Relaxed structures: MoN

Biaxial strain was applied to MoN in the (0001) plane. Positive strain is tensile. The atoms and the rest of the lattice relaxed, so that the only stress is the imposed one.

MoN (P63/mmc), -2% biaxial strain in the (0001) plane, relaxed in PBEsol (VASP):
{"group": "P6_3/mmc", "cell": {"a": 2.773, "c": 5.713}, "sites": [["Mo", "2a", 0, 0, 0], ["N", "2d", "1/3", "2/3", 0.75]]}

MoN (P63/mmc), +2% biaxial strain in the (0001) plane, relaxed in PBEsol (VASP):
{"group": "P6_3/mmc", "cell": {"a": 2.886, "c": 5.586}, "sites": [["Mo", "2a", 0, 0, 0], ["N", "2d", "1/3", "2/3", 0.75]]}

MoN (P63/mmc), +2% biaxial strain in the (0001) plane, other dimensions held, relaxed in PBEsol (VASP):
{"group": "P6_3/mmc", "cell": {"a": 2.886, "c": 5.651}, "sites": [["Mo", "2a", 0, 0, 0], ["N", "2d", "1/3", "2/3", 0.75]]}
